Relaxed structures from a DFT study of interstitial Ar in AlN (P63mc)

They can include metastable forms and reference structures, such as a clean host or a free molecule. Learned potentials proposed many of the starting structures, and made any amorphous part.

A periodic cell (Al32ArN32), relaxed in r2SCAN:
65
Lattice="7.7677 2.6908 -4.9791 -1.5535 8.0724 -4.9791 7.7677 2.6908 4.9791" pbc="T T T"
N 7.742 9.84 -8.039
Al 3.092 8.973 -7.161
Al 6.285 8.956 -7.163
N 4.692 9.875 -6.871
N 10.817 11.642 -5.852
N 4.685 6.292 -5.566
N 7.814 6.262 -5.562
N 9.383 8.98 -5.562
N 2.978 8.906 -5.243
N 6.39 8.896 -5.245
Al 7.733 4.455 -5.021
Al 9.337 7.195 -4.971
Al 4.682 9.881 -5.034
Al 10.908 9.953 -5.02
Al 3.108 7.092 -4.932
Al 6.263 7.086 -4.932
Al 7.894 9.911 -4.931
Ar 12.472 12.575 -4.093
N 4.74 4.44 -3.061
N 7.716 4.434 -3.063
N 1.595 4.488 -3.073
N 10.768 4.551 -3.077
N 3.122 7.072 -3.082
N 6.24 7.069 -3.082
N 9.32 7.204 -3.075
N 12.341 7.277 -3.078
N 4.68 9.882 -3.054
N 7.896 9.939 -3.081
N 14.015 9.943 -3.06
N 10.916 9.978 -3.064
Al 2.976 8.903 -2.778
Al 6.391 8.893 -2.773
Al 0.046 3.629 -2.475
Al 3.154 3.589 -2.5
Al 9.286 3.576 -2.482
Al 4.685 6.25 -2.473
Al 7.799 6.249 -2.483
Al 1.565 6.26 -2.475
Al 10.863 6.313 -2.457
Al 9.385 8.999 -2.483
Al 12.444 9.047 -2.482
Al 6.227 3.641 -2.18
Al 4.686 9.882 -1.169
N 13.993 6.385 -0.879
N 6.32 8.935 -0.874
N 1.534 0.89 -0.581
N 3.122 3.606 -0.6
N 9.347 3.602 -0.587
N 4.681 6.34 -0.582
N 7.815 6.31 -0.593
N 10.906 6.288 -0.563
N 9.342 8.954 -0.593
N 6.228 3.772 -0.262
Al 3.013 1.839 0.047
Al 10.945 4.479 -0.036
Al 4.597 4.584 0.047
Al 7.866 4.567 0.046
Al 6.255 7.236 -0.047
Al 9.354 7.185 0.012
Al 12.493 7.16 -0.038
Al 7.759 9.842 -0.047
N 10.977 4.48 1.918
N 7.89 4.565 1.896
Al 6.23 3.777 2.195
Al 9.382 3.622 2.506

A periodic cell (Al32ArN32, charge +2), relaxed in r2SCAN:
65
Lattice="7.7677 2.6908 -4.9791 -1.5535 8.0724 -4.9791 7.7677 2.6908 4.9791" pbc="T T T"
N 7.752 9.849 -8.048
Al 3.013 8.894 -7.267
Al 6.36 8.882 -7.27
N 4.69 9.802 -7.249
N 10.855 11.643 -5.735
N 4.684 6.296 -5.57
N 7.8 6.289 -5.568
N 9.358 8.979 -5.57
N 3.085 8.953 -5.388
N 6.28 8.951 -5.39
Al 4.677 4.511 -5.004
Al 7.793 4.509 -5.008
Al 3.117 7.119 -4.954
Al 9.343 7.195 -4.974
Al 7.854 9.903 -4.956
Al 10.903 9.909 -4.999
Al 6.245 7.121 -4.947
Al 4.682 9.862 -4.918
Ar 6.24 2.319 -4.004
N 1.589 4.483 -3.079
N 7.738 4.465 -3.051
N 10.812 4.518 -3.087
N 3.112 7.11 -3.095
N 6.247 7.107 -3.087
N 9.338 7.187 -3.077
N 12.383 7.234 -3.067
N 7.865 9.904 -3.09
N 10.909 9.914 -3.077
N 14.017 9.89 -3.07
N 4.723 4.474 -3.048
N 4.68 9.85 -2.987
Al 2.964 8.887 -2.654
Al 6.403 8.884 -2.65
Al 0.052 3.606 -2.481
Al 3.14 3.595 -2.49
Al 9.303 3.582 -2.479
Al 1.571 6.253 -2.482
Al 4.675 6.283 -2.476
Al 7.814 6.274 -2.479
Al 10.874 6.294 -2.461
Al 9.375 8.967 -2.488
Al 12.449 9.011 -2.483
Al 6.229 3.78 -2.163
Al 4.685 9.803 -1.107
N 14.003 6.355 -0.802
N 6.281 8.945 -0.751
N 1.56 0.894 -0.58
N 3.125 3.601 -0.594
N 9.35 3.601 -0.586
N 4.684 6.308 -0.584
N 7.799 6.293 -0.588
N 10.907 6.283 -0.566
N 9.342 8.968 -0.596
N 6.234 3.66 -0.318
Al 3.063 1.834 0.026
Al 10.926 4.484 -0.018
Al 6.243 7.204 -0.017
Al 9.348 7.184 0.006
Al 7.775 9.852 -0.024
Al 7.867 4.546 0.051
Al 4.601 4.554 0.051
N 7.859 4.529 1.909
N 10.952 4.482 1.911
Al 6.235 3.726 2.241
Al 9.368 3.601 2.503

A periodic cell (Al32ArN32, charge -2), relaxed in r2SCAN:
65
Lattice="7.7677 2.6908 -4.9791 -1.5535 8.0724 -4.9791 7.7677 2.6908 4.9791" pbc="T T T"
Ar 6.22 10.759 -9.154
N 4.421 9.722 -8.099
Al 6.209 9.197 -7.331
N 4.675 6.273 -5.555
N 7.778 6.372 -5.636
N 10.799 11.605 -5.636
N 3.091 8.949 -5.509
N 9.339 8.959 -5.535
N 6.2 8.933 -5.437
Al 7.768 4.637 -5.065
Al 12.297 12.481 -5.065
Al 3.143 7.152 -4.951
Al 6.215 7.16 -4.959
Al 9.324 7.18 -4.961
Al 4.651 9.877 -4.959
Al 7.759 9.872 -4.973
Al 10.872 9.862 -4.962
Al 4.668 4.481 -4.942
N 1.633 4.434 -3.07
N 7.773 4.763 -3.119
N 0.263 7.027 -3.127
N 3.192 7.133 -3.07
N 6.211 7.19 -3.084
N 9.33 7.203 -3.076
N 12.364 7.214 -3.073
N 10.855 9.846 -3.077
N 4.609 9.876 -3.068
N 7.769 9.866 -3.072
N 4.734 4.443 -3.031
N 10.802 4.458 -3.044
N 13.969 9.945 -3.044
Al 3.177 3.549 -2.467
Al -0.002 3.656 -2.532
Al 1.682 6.206 -2.451
Al 4.73 6.239 -2.467
Al 10.849 6.257 -2.474
Al 3.047 8.937 -2.532
Al 6.184 8.969 -2.548
Al 9.334 8.963 -2.521
Al 12.435 9.004 -2.474
Al 6.409 3.476 -2.353
Al 9.123 3.477 -2.351
Al 7.767 6.397 -2.434
Al 10.771 11.602 -2.434
N 1.64 0.946 -0.707
N 13.893 6.33 -0.7
N 6.216 8.87 -0.709
N 3.102 3.587 -0.567
N 4.66 6.284 -0.566
N 10.887 6.27 -0.576
N 9.416 8.915 -0.647
N 6.156 3.621 -0.457
N 9.346 3.618 -0.457
N 7.778 6.302 -0.53
Al 7.908 9.787 -0.081
Al 3.087 1.793 0.045
Al 4.617 4.51 0.035
Al 7.754 4.487 0.02
Al 10.889 4.492 0.02
Al 6.206 7.194 0.045
Al 9.36 7.157 0.028
N 7.734 4.525 1.912
N 10.86 4.482 1.895
Al 6.158 3.621 2.438
Al 9.307 3.614 2.432

A periodic cell (Al32ArN32, charge -1, atomic moments summing to 0.3 μB), relaxed in r2SCAN:
65
Lattice="7.7677 2.6908 -4.9791 -1.5535 8.0724 -4.9791 7.7677 2.6908 4.9791" pbc="T T T"
Ar 6.219 10.761 -9.121
N 7.984 9.742 -8.036
N 4.457 9.751 -8.032
Al 6.212 9.063 -7.366
N 4.675 6.279 -5.561
N 7.776 6.367 -5.623
N 10.803 11.61 -5.623
N 3.087 8.946 -5.508
N 6.205 8.959 -5.481
N 9.346 8.955 -5.526
Al 7.763 4.631 -5.058
Al 12.3 12.488 -5.058
Al 4.655 4.488 -4.961
Al 3.14 7.154 -4.951
Al 6.213 7.176 -4.965
Al 9.331 7.179 -4.96
Al 4.645 9.871 -4.967
Al 7.773 9.864 -4.974
Al 10.878 9.857 -4.96
N 1.618 4.446 -3.069
N 10.823 4.468 -3.052
N 7.767 4.719 -3.053
N 3.173 7.14 -3.069
N 6.213 7.193 -3.091
N 9.33 7.196 -3.073
N 12.379 7.204 -3.083
N 10.862 9.85 -3.073
N 4.622 9.875 -3.073
N 7.769 9.866 -3.074
N 13.971 9.921 -3.052
N 4.708 4.458 -3.049
Al 3.155 3.552 -2.475
Al 4.716 6.256 -2.475
Al 10.858 6.268 -2.478
Al 3.067 8.942 -2.528
Al 6.191 8.972 -2.534
Al 9.334 8.962 -2.517
Al 12.43 8.99 -2.479
Al 6.294 3.542 -2.388
Al 9.239 3.544 -2.386
Al 1.671 6.212 -2.436
Al 7.768 6.393 -2.427
Al 10.775 11.604 -2.427
N 1.633 0.945 -0.688
N 13.897 6.328 -0.685
N 6.213 8.877 -0.688
N 3.108 3.587 -0.575
N 4.663 6.279 -0.575
N 10.881 6.266 -0.582
N 9.405 8.921 -0.632
N 6.179 3.608 -0.501
N 9.326 3.601 -0.501
N 7.778 6.307 -0.529
Al 7.898 9.792 -0.075
Al 3.099 1.799 0.032
Al 4.631 4.502 0.023
Al 7.756 4.496 0.012
Al 10.874 4.485 0.014
Al 6.206 7.181 0.032
Al 9.356 7.158 0.028
N 7.741 4.514 1.906
N 10.859 4.477 1.889
Al 6.168 3.615 2.445
Al 9.307 3.607 2.445
Al 7.772 6.327 2.451

A periodic cell (Al32ArN32, charge +1, atomic moments summing to 0.8 μB), relaxed in r2SCAN:
65
Lattice="7.7677 2.6908 -4.9791 -1.5535 8.0724 -4.9791 7.7677 2.6908 4.9791" pbc="T T T"
N 7.744 9.845 -8.043
Al 3.038 8.938 -7.191
Al 6.333 8.922 -7.191
N 4.687 9.866 -6.966
N 10.837 11.646 -5.809
N 4.683 6.292 -5.568
N 7.806 6.274 -5.565
N 9.371 8.981 -5.564
N 3.029 8.934 -5.294
N 6.335 8.927 -5.295
Al 7.746 4.467 -5.02
Al 9.339 7.194 -4.973
Al 4.681 9.881 -4.951
Al 10.907 9.937 -5.017
Al 3.115 7.1 -4.938
Al 6.253 7.096 -4.937
Al 7.88 9.913 -4.939
Ar 12.49 12.62 -4.037
N 4.732 4.447 -3.064
N 7.726 4.44 -3.066
N 1.591 4.49 -3.079
N 10.787 4.539 -3.08
N 3.12 7.09 -3.086
N 6.242 7.086 -3.085
N 9.328 7.197 -3.077
N 12.359 7.265 -3.083
N 7.884 9.927 -3.086
N 14.01 9.933 -3.064
N 10.915 9.963 -3.069
N 4.68 9.879 -3.022
Al 2.973 8.9 -2.724
Al 6.395 8.893 -2.723
Al 0.048 3.623 -2.479
Al 3.144 3.593 -2.5
Al 9.296 3.579 -2.483
Al 1.569 6.26 -2.478
Al 4.683 6.261 -2.477
Al 7.803 6.258 -2.486
Al 10.87 6.309 -2.46
Al 9.381 8.986 -2.487
Al 12.444 9.034 -2.483
Al 6.227 3.7 -2.202
Al 4.686 9.883 -1.144
N 13.996 6.377 -0.848
N 6.304 8.942 -0.835
N 1.547 0.894 -0.583
N 3.123 3.605 -0.602
N 9.349 3.602 -0.59
N 4.684 6.325 -0.585
N 7.808 6.301 -0.594
N 10.905 6.288 -0.566
N 9.344 8.965 -0.595
N 6.23 3.714 -0.308
Al 3.028 1.844 0.042
Al 10.94 4.483 -0.034
Al 4.6 4.569 0.041
Al 7.864 4.556 0.04
Al 6.252 7.226 -0.042
Al 9.351 7.186 0.006
Al 12.483 7.165 -0.037
Al 7.766 9.848 -0.043
N 10.965 4.482 1.915
N 7.874 4.557 1.89
Al 6.231 3.778 2.242
Al 9.37 3.617 2.502

A periodic cell (Al32ArN32, charge +2), relaxed in r2SCAN:
65
Lattice="7.7677 2.6908 -4.9791 -1.5535 8.0724 -4.9791 7.7677 2.6908 4.9791" pbc="T T T"
N 4.728 9.902 -8.06
N 7.722 9.856 -8.099
Al 6.193 8.957 -7.448
Al 3.164 7.171 -5.99
N 4.76 6.228 -5.757
N 3.137 9.022 -5.752
N 7.822 6.277 -5.575
N 6.239 8.943 -5.549
N 9.394 8.991 -5.518
N 10.927 11.769 -5.318
Al 7.814 4.48 -4.979
Al 6.239 7.131 -4.998
Al 9.389 7.099 -4.987
Al 4.661 9.842 -4.989
Al 7.738 9.919 -4.982
Al 11.015 9.92 -4.907
Al 12.538 12.618 -4.94
Ar 3.49 7.346 -3.781
N 1.549 4.422 -3.128
N 10.909 4.433 -3.082
N 4.675 4.493 -3.069
N 7.802 4.475 -3.089
N 9.335 7.133 -3.122
N 12.46 7.07 -3.081
N 7.739 9.851 -3.114
N 14.088 9.884 -3.077
N 6.177 7.109 -3.04
N 4.6 9.785 -3.03
N 10.906 9.856 -2.967
Al 12.601 8.861 -2.66
Al 10.884 11.813 -2.656
Al 9.229 8.895 -2.598
Al 3.118 3.6 -2.489
Al 6.265 3.589 -2.488
Al 9.338 3.569 -2.507
Al 1.26 6.088 -2.514
Al 7.787 6.244 -2.501
Al 10.892 6.249 -2.499
Al 6.197 8.927 -2.493
Al 4.779 6.116 -2.188
Al 3.032 9.078 -2.185
N 2.63 6.882 -1.731
N 9.336 8.952 -0.698
N 1.59 0.886 -0.595
N 3.162 3.575 -0.599
N 6.263 3.559 -0.594
N 9.358 3.593 -0.614
N 7.831 6.263 -0.614
N 10.913 6.289 -0.61
N 14.035 6.293 -0.589
N 6.252 8.96 -0.606
N 4.81 6.229 -0.339
Al 9.368 7.172 -0.055
Al 3.161 1.758 -0.037
Al 7.795 4.477 -0.011
Al 10.844 4.54 0.046
Al 6.353 7.199 0.035
Al 12.472 7.187 -0.034
Al 7.804 9.863 -0.049
Al 4.723 4.39 0.051
N 7.769 4.437 1.887
N 10.822 4.522 1.898
Al 6.245 3.53 2.505
Al 9.324 3.574 2.493
Al 7.794 6.202 2.49

A periodic cell (Al32ArN32, charge +1, atomic moments summing to 0.8 μB), relaxed in r2SCAN:
65
Lattice="7.7677 2.6908 -4.9791 -1.5535 8.0724 -4.9791 7.7677 2.6908 4.9791" pbc="T T T"
N 7.767 9.834 -8.246
N 4.678 9.885 -8.046
Al 6.248 9.019 -7.486
Al 3.204 8.932 -7.415
N 4.667 6.265 -5.555
N 7.756 6.385 -5.565
N 3.214 8.924 -5.563
N 6.26 9.019 -5.55
N 9.276 9.012 -5.546
N 10.803 11.67 -5.544
Al 7.607 4.573 -5.213
Al 6.19 7.206 -4.965
Al 9.317 7.202 -4.953
Al 4.699 9.886 -4.962
Al 10.854 9.87 -4.975
Al 12.394 12.546 -4.958
Al 3.127 7.158 -4.94
Al 7.768 9.751 -4.724
Al 9.312 3.602 -3.615
N 7.672 4.533 -3.329
N 1.541 4.499 -3.07
N 4.651 4.509 -3.07
N 9.315 7.141 -3.057
N 6.186 7.175 -3.072
N 12.401 7.188 -3.068
N 4.656 9.869 -3.068
N 10.875 9.862 -3.078
N 13.96 9.901 -3.062
N 3.091 7.183 -3.047
N 7.77 9.759 -2.818
Al 6.227 3.62 -2.524
Al 10.873 6.232 -2.523
Al 1.513 6.316 -2.503
Al 4.644 6.287 -2.472
Al 7.735 6.25 -2.525
Al 3.065 8.988 -2.518
Al 12.432 8.972 -2.472
Al -0.025 3.689 -2.438
Al 3.109 3.684 -2.442
Al 6.143 8.921 -2.438
Al 9.391 8.905 -2.438
Ar 9.312 3.882 -1.534
N 6.247 3.621 -0.565
N 3.109 3.691 -0.591
N 7.747 6.218 -0.556
N 10.851 6.193 -0.559
N 13.88 6.233 -0.588
N 4.643 6.292 -0.578
N 6.134 8.919 -0.582
N 9.392 8.901 -0.577
N 1.552 0.891 -0.522
Al 3.258 1.877 -0.246
Al 7.764 9.7 -0.192
Al 4.659 4.52 0.018
Al 9.317 7.125 0.016
Al 6.185 7.157 0.025
Al 12.384 7.168 0.018
Al 7.657 4.525 0.301
Al 10.963 4.511 0.303
N 9.302 3.538 0.5
N 3.188 1.833 1.641
N 7.662 4.544 2.193
N 10.97 4.537 2.193
Al 6.115 3.557 2.542
Al 9.319 3.589 2.517

A periodic cell (Al32ArN32), relaxed in r2SCAN:
65
Lattice="7.7677 2.6908 -4.9791 -1.5535 8.0724 -4.9791 7.7677 2.6908 4.9791" pbc="T T T"
N 4.744 9.911 -8.074
N 7.828 9.829 -8.042
Al 6.234 8.969 -7.457
Al 3.105 7.164 -6.152
N 4.739 6.198 -5.874
N 3.072 9.06 -5.882
N 7.752 6.227 -5.574
N 6.15 8.928 -5.563
N 9.146 8.87 -5.255
N 10.849 11.804 -5.25
Al 7.763 4.457 -4.972
Al 6.172 7.112 -5.033
Al 4.584 9.813 -5.034
Al 10.846 9.842 -5.041
Al 9.282 7.064 -4.933
Al 7.636 9.873 -4.932
Al 12.49 12.602 -4.945
Ar 3.259 7.249 -4.109
N 10.912 4.41 -3.068
N 4.653 4.526 -3.068
N 7.772 4.454 -3.077
N 1.556 4.561 -3.069
N 9.295 7.047 -3.079
N 12.417 7.033 -3.094
N 6.149 7.116 -3.061
N 4.567 9.786 -3.068
N 10.851 9.849 -3.059
N 7.631 9.895 -3.072
N 14.071 9.905 -3.088
Al 9.159 8.873 -2.756
Al 12.563 8.859 -2.787
Al 10.848 11.819 -2.799
Al 0.026 3.585 -2.486
Al 3.081 3.631 -2.487
Al 6.22 3.594 -2.487
Al 9.33 3.553 -2.502
Al 7.738 6.226 -2.477
Al 10.862 6.221 -2.481
Al 6.14 8.928 -2.487
Al 1.498 6.247 -2.197
Al 4.687 6.225 -2.187
Al 3.073 8.986 -2.186
N 3.087 7.142 -1.898
N 9.254 8.935 -0.839
N 1.547 0.873 -0.568
N 6.223 3.543 -0.594
N 3.089 3.571 -0.593
N 9.295 3.57 -0.602
N 7.796 6.262 -0.586
N 10.857 6.305 -0.591
N 13.991 6.274 -0.598
N 6.21 8.951 -0.593
N 4.794 6.176 -0.272
Al 12.431 7.2 -0.054
Al 3.13 1.749 -0.046
Al 4.669 4.361 0.037
Al 7.745 4.474 0.003
Al 10.771 4.55 0.038
Al 6.303 7.189 0.041
Al 9.325 7.233 -0.036
Al 7.806 9.831 -0.03
N 7.726 4.482 1.899
N 10.743 4.553 1.89
Al 6.207 3.525 2.491
Al 9.268 3.591 2.518

A periodic cell (Al32ArN32, charge +1, atomic moments summing to 0.8 μB), relaxed in r2SCAN:
65
Lattice="7.7677 2.6908 -4.9791 -1.5535 8.0724 -4.9791 7.7677 2.6908 4.9791" pbc="T T T"
N 4.761 9.905 -8.064
N 7.837 9.834 -8.041
Al 6.251 8.964 -7.449
Al 3.139 7.162 -6.101
N 4.768 6.201 -5.833
N 3.114 9.046 -5.83
N 7.799 6.24 -5.568
N 6.201 8.931 -5.55
N 9.244 8.904 -5.32
N 10.887 11.752 -5.281
Al 7.8 4.461 -4.968
Al 6.224 7.116 -5.021
Al 4.637 9.831 -5.018
Al 10.892 9.85 -4.955
Al 9.333 7.077 -4.934
Al 7.694 9.879 -4.934
Al 12.524 12.594 -4.936
Ar 3.441 7.315 -4.028
N 10.935 4.415 -3.062
N 1.587 4.534 -3.068
N 4.683 4.519 -3.061
N 7.802 4.462 -3.074
N 12.454 7.047 -3.086
N 9.332 7.073 -3.076
N 4.613 9.791 -3.053
N 7.69 9.878 -3.072
N 14.096 9.895 -3.081
N 6.188 7.116 -3.049
N 10.886 9.847 -3.011
Al 9.194 8.872 -2.675
Al 12.602 8.857 -2.738
Al 10.884 11.817 -2.739
Al 0.054 3.566 -2.482
Al 3.119 3.615 -2.479
Al 6.257 3.592 -2.481
Al 9.35 3.56 -2.495
Al 7.782 6.231 -2.471
Al 10.894 6.229 -2.476
Al 6.188 8.928 -2.477
Al 1.465 6.208 -2.248
Al 4.763 6.19 -2.192
Al 3.098 9.044 -2.192
N 3.077 7.122 -1.998
N 9.312 8.942 -0.77
N 1.583 0.874 -0.566
N 3.128 3.572 -0.585
N 6.253 3.558 -0.587
N 9.333 3.57 -0.597
N 7.822 6.263 -0.58
N 10.897 6.29 -0.585
N 14.024 6.268 -0.587
N 6.246 8.952 -0.585
N 4.779 6.205 -0.303
Al 3.157 1.754 -0.034
Al 4.698 4.371 0.046
Al 7.785 4.474 0.009
Al 10.81 4.536 0.045
Al 6.329 7.191 0.045
Al 9.361 7.213 -0.021
Al 12.465 7.186 -0.042
Al 7.832 9.84 -0.016
N 7.769 4.469 1.905
N 10.797 4.539 1.897
Al 6.246 3.533 2.502
Al 9.312 3.582 2.521

A periodic cell (Al78ArN78), relaxed in r2SCAN:
157
Lattice="10.8748 2.6908 4.9791 6.2141 5.3816 -9.9581 -1.5535 8.0724 9.9581" pbc="T T T"
Al 7.729 6.261 -7.445
N 4.665 4.485 -6.872
N 10.879 6.285 -5.568
N 7.77 6.274 -5.534
N 4.662 6.46 -5.303
Al 4.657 4.492 -5.015
Al 9.332 7.184 -4.977
Al 12.459 7.162 -5.01
Al 7.841 4.497 -4.87
Al 6.26 7.224 -4.884
N 4.655 4.492 -3.068
N 9.348 7.193 -3.08
N 12.499 7.157 -3.077
N 10.905 9.848 -3.078
N 14.037 9.816 -3.081
N 7.778 9.874 -3.078
N 7.82 4.513 -2.987
N 6.258 7.193 -3.006
Al 3.104 3.59 -2.513
Al 6.213 3.594 -2.54
Al 4.66 6.285 -2.512
Al 10.901 6.303 -2.493
Al 6.234 8.97 -2.461
Al 9.335 8.977 -2.482
Al 12.463 8.952 -2.473
Al 7.803 6.308 -2.449
Al 13.944 6.262 -2.19
Al 15.534 9.016 -2.189
N 4.738 11.619 -0.839
N 1.513 0.877 -0.581
N 3.092 3.58 -0.592
N 6.192 3.605 -0.63
N 4.65 6.298 -0.591
N 7.762 6.31 -0.569
N 10.848 6.313 -0.597
N 6.206 8.992 -0.566
N 9.312 8.979 -0.579
N 12.427 8.974 -0.561
N 7.759 11.665 -0.581
N 10.853 11.652 -0.599
N 13.962 11.659 -0.616
N 13.825 6.196 -0.325
Al 7.73 4.508 -0.063
Al 3.072 1.788 -0.003
Al 4.64 4.497 -0.027
Al 10.925 4.522 -0.044
Al 3.108 7.205 0.003
Al 6.197 7.193 0.002
Al 9.306 7.189 0.017
Al 4.663 9.918 -0.004
Al 7.763 9.875 0.018
Al 10.863 9.867 0.015
Al 6.18 12.533 -0.01
Al 9.308 12.551 0.015
Al 12.365 7.195 0.102
Al 13.941 9.911 0.1
N 6.133 1.828 1.82
N 7.704 4.533 1.82
N 10.934 4.537 1.835
N 12.405 12.495 1.834
N 15.545 12.482 1.83
N -0.057 1.748 1.914
N 3.062 1.786 1.905
N 1.55 4.482 1.895
N 4.638 4.5 1.886
N 3.108 7.212 1.906
N 6.193 7.206 1.905
N 9.307 7.178 1.919
N 4.652 9.943 1.926
N 7.759 9.874 1.921
N 10.851 9.863 1.918
N 6.155 12.532 1.924
N 9.308 12.558 1.914
N 12.393 7.212 1.982
N 13.939 9.889 1.98
Al 9.317 3.769 2.273
Al 12.263 14.274 2.279
Al 3.098 3.587 2.484
Al 6.191 3.603 2.458
Al 1.567 6.281 2.472
Al 4.652 6.291 2.487
Al 7.737 6.303 2.487
Al 10.867 6.299 2.525
Al 3.112 9.01 2.511
Al 6.195 8.991 2.507
Al 9.305 8.971 2.514
Al 10.855 11.645 2.503
Al 7.749 11.667 2.51
Al 13.973 11.674 2.504
Al 9.281 14.36 2.484
Al 12.404 8.99 2.551
Al 4.703 11.641 2.805
Al 13.979 15.252 3.841
N 9.316 3.682 4.128
N 12.347 14.314 4.133
N 0.042 3.597 4.375
N 3.123 3.59 4.387
N 6.232 3.579 4.367
N 1.582 6.276 4.366
N 4.671 6.27 4.391
N 7.768 6.269 4.393
N 10.863 6.272 4.418
N 6.226 8.945 4.413
N 3.116 8.978 4.422
N 9.317 8.973 4.415
N 12.42 8.985 4.438
N 7.801 11.666 4.413
N 10.889 11.665 4.406
N 13.986 11.704 4.401
N 4.816 11.578 4.675
Al 7.798 4.463 4.945
Al 1.576 4.495 4.972
Al 4.681 4.474 4.976
Al 10.829 4.465 4.965
Al 3.122 7.171 4.976
Al 6.223 7.158 4.987
Al 9.315 7.175 4.992
Al 12.426 7.174 4.978
Al 7.762 9.871 5.004
Al 10.87 9.875 5.005
Al 9.342 12.567 4.992
Al 12.431 12.608 4.961
Al 1.54 9.813 5.075
Al 4.69 9.807 5.086
Ar 13.988 15.26 5.881
N 0.063 7.193 6.804
N 3.125 7.158 6.876
N 6.227 7.157 6.891
N 9.326 7.171 6.895
N 7.771 9.868 6.916
N 10.877 9.877 6.899
N 9.34 12.57 6.898
N 12.449 12.632 6.888
N 1.556 9.826 6.953
N 4.665 9.815 6.969
Al 7.778 6.244 7.453
Al 1.579 6.28 7.473
Al 4.668 6.26 7.464
Al 10.884 6.256 7.459
Al 3.101 8.937 7.507
Al 6.228 8.947 7.503
Al -0.007 8.959 7.479
Al 9.329 8.965 7.479
Al 7.799 11.665 7.508
Al 10.906 11.682 7.458
N 10.889 11.646 9.345
N 3.075 8.951 9.388
N 6.209 8.97 9.415
N 9.326 8.952 9.398
N 7.786 11.666 9.421
Al 6.2 7.145 9.914
Al 9.328 7.118 9.906
Al 4.613 9.895 9.894
Al 7.774 9.863 9.943
Al 10.912 9.867 9.902
N 7.766 9.866 11.89
Al 9.472 8.876 12.247

A periodic cell (Al78ArN78, charge +2), relaxed in r2SCAN:
157
Lattice="10.8748 2.6908 4.9791 6.2141 5.3816 -9.9581 -1.5535 8.0724 9.9581" pbc="T T T"
Al 7.795 6.287 -7.456
N 4.718 6.24 -5.737
N 7.767 6.278 -5.552
N 10.867 6.277 -5.565
Al 4.669 4.504 -4.986
Al 7.776 4.485 -4.955
Al 6.208 7.15 -4.976
Al 9.316 7.171 -4.964
Al 12.423 7.154 -4.991
N 4.648 4.505 -3.059
N 7.766 4.482 -3.054
N 12.416 7.126 -3.1
N 15.55 7.119 -3.117
N 9.311 7.167 -3.067
N 7.722 9.849 -3.058
N 10.816 9.879 -3.102
N 6.156 7.131 -3.02
N 13.982 9.863 -2.963
Al 12.293 8.896 -2.608
Al 15.676 8.891 -2.631
Al 3.105 3.583 -2.479
Al 6.221 3.573 -2.468
Al 10.856 6.248 -2.485
Al 7.771 6.27 -2.458
Al 13.988 6.279 -2.471
Al 9.279 8.961 -2.489
Al 6.183 8.95 -2.44
Al 4.782 6.119 -2.18
Al 13.987 9.867 -0.996
N 13.98 11.723 -0.759
N 12.401 8.952 -0.694
N 1.58 0.905 -0.597
N 3.145 3.601 -0.576
N 6.227 3.58 -0.564
N 7.796 6.272 -0.558
N 10.877 6.263 -0.588
N 13.996 6.291 -0.578
N 9.314 8.96 -0.592
N 4.697 11.677 -0.582
N 7.778 11.662 -0.577
N 10.884 11.662 -0.6
N 6.219 8.966 -0.54
N 4.795 6.243 -0.357
Al 10.865 9.871 -0.056
Al 3.128 1.79 0.007
Al 1.605 4.44 0.038
Al 7.778 4.478 0.035
Al 10.872 4.469 0.016
Al 9.34 7.171 0.011
Al 12.431 7.163 -0.048
Al 7.777 9.877 0.011
Al 6.237 12.577 0.011
Al 9.33 12.558 0.003
Al 4.702 4.437 0.116
Al 6.31 7.196 0.116
Al 3.235 7.251 0.064
Al 4.728 9.931 0.103
Ar 14.347 10.067 1.219
N 0.056 1.823 1.859
N 3.12 1.8 1.906
N 10.865 4.446 1.918
N 1.567 4.497 1.914
N 7.772 4.478 1.945
N 12.395 7.11 1.857
N 3.128 7.188 1.94
N 9.326 7.172 1.923
N 7.75 9.885 1.908
N 10.801 9.863 1.852
N 12.435 12.523 1.901
N 6.219 12.572 1.914
N 9.329 12.556 1.905
N 4.673 4.461 1.987
N 6.257 7.19 1.996
N 4.69 9.88 1.976
N 15.465 12.513 1.953
Al 3.106 3.578 2.528
Al 6.229 3.574 2.544
Al 9.317 3.564 2.519
Al 10.852 6.218 2.478
Al 1.575 6.289 2.516
Al 4.678 6.281 2.511
Al 7.788 6.264 2.547
Al 12.101 8.779 2.483
Al 3.117 8.985 2.521
Al 6.228 8.988 2.545
Al 9.259 8.975 2.485
Al 4.684 11.663 2.529
Al 7.77 11.674 2.503
Al 10.867 11.653 2.493
Al 9.322 14.349 2.496
Al 12.418 14.347 2.488
Al 13.896 11.825 2.789
N 13.474 9.58 3.25
N -0.025 3.571 4.411
N 3.082 3.58 4.413
N 9.329 3.591 4.44
N 1.552 6.27 4.407
N 4.656 6.285 4.4
N 10.915 6.299 4.371
N 3.111 8.975 4.415
N 6.23 8.99 4.424
N 9.35 8.995 4.382
N 12.466 8.995 4.434
N 4.665 11.671 4.422
N 7.774 11.664 4.403
N 10.897 11.682 4.395
N 12.426 14.348 4.385
N 6.221 3.592 4.456
N 7.793 6.278 4.459
N 14.02 11.793 4.61
Al 1.53 4.479 5.002
Al 4.628 4.498 4.962
Al 7.777 4.482 5.016
Al 10.916 4.497 4.953
Al 3.102 7.18 4.991
Al 6.198 7.195 4.959
Al 9.368 7.203 4.961
Al 1.559 9.869 4.991
Al 4.662 9.873 4.999
Al 7.778 9.878 5.004
Al 10.857 9.932 5.019
Al 9.318 12.562 4.989
Al 13.996 15.218 4.957
Al 12.407 12.601 5.082
N 6.173 7.21 6.841
N 9.373 7.214 6.842
N 0 7.16 6.89
N 3.091 7.176 6.888
N 1.555 9.873 6.89
N 4.654 9.873 6.897
N 7.778 9.861 6.901
N 10.895 9.874 6.894
N 9.318 12.538 6.889
N 12.412 12.562 6.949
Al 7.77 6.436 7.324
Al 1.549 6.27 7.483
Al 4.644 6.292 7.455
Al 10.885 6.287 7.481
Al 0.013 8.954 7.468
Al 3.104 8.968 7.479
Al 6.205 8.987 7.479
Al 9.341 8.987 7.491
Al 7.765 11.653 7.493
Al 10.869 11.663 7.514
N 3.12 8.969 9.38
N 6.221 8.964 9.384
N 9.327 8.965 9.391
N 7.767 11.652 9.391
N 10.875 11.655 9.401
Al 6.229 7.164 9.93
Al 9.297 7.175 9.96
Al 4.672 9.857 9.973
Al 7.771 9.863 9.978
Al 10.881 9.86 9.979
N 7.767 9.848 11.885
N 4.663 9.865 11.878
Al 9.332 8.961 12.463
